Relaxed structures: Ga4Te3S

The amount of As in Ga4Te3S was varied, by putting it in place of one Te atom (site 3 of 3) in cells of 32 and 16 atoms. In each cell the atoms and the lattice relaxed.

As substituting for Te (site 3 of 3) in Ga4Te3S (P3m1), 8.33% As, spin-polarized, relaxed in PBE+D3(BJ) (GPAW):
{"group": "P3m1", "cell": {"a": 7.948, "c": 16.017}, "sites": [["As", "1a", 0, 0, 0.4033], ["Ga", "1a", 0, 0, 0.6824], ["Ga", "1a", 0, 0, 0.8359], ["Ga", "1c", "2/3", "1/3", 0.1706], ["Ga", "1c", "2/3", "1/3", 0.3231], ["Ga", "3d", 0.0002, 0.5001, 0.8356], ["Ga", "3d", 0.0008, 0.5004, 0.6819], ["Ga", "3d", 0.1533, 0.3066, 0.3268], ["Ga", "3d", 0.1652, 0.3305, 0.1735], ["S", "1c", "2/3", "1/3", 0.8923], ["S", "3d", 0.1668, 0.3335, 0.8924], ["Te", "1a", 0, 0, 0.0883], ["Te", "1c", "2/3", "1/3", 0.6004], ["Te", "3d", 0.0022, 0.5011, 0.0911], ["Te", "3d", 0.0029, 0.5015, 0.4004], ["Te", "3d", 0.1661, 0.3322, 0.5996]]}

As substituting for Te (site 3 of 3) in Ga4Te3S (P3m1), 16.7% As, spin-polarized, relaxed in PBE+D3(BJ) (GPAW):
16
Lattice="1.9723 -3.4161 0 -3.9446 0 0 0 0 -31.9173" pbc="T T T"
S 0 0 -30.375
Ga 0 -2.277 -29.452
Ga 0 -2.277 -26.995
Te 0 0 -25.657
Te 0 -2.277 -22.355
Ga 0 0 -21.006
Ga 0 0 -18.566
Te 0 -2.277 -17.232
S 0 0 -14.077
Ga 0 -2.277 -13.139
Ga 0 -2.277 -10.679
Te 0 0 -9.32
As 0 -2.277 -6.409
Ga 0 0 -5.475
Ga 0 0 -2.972
Te 0 -2.277 -1.629
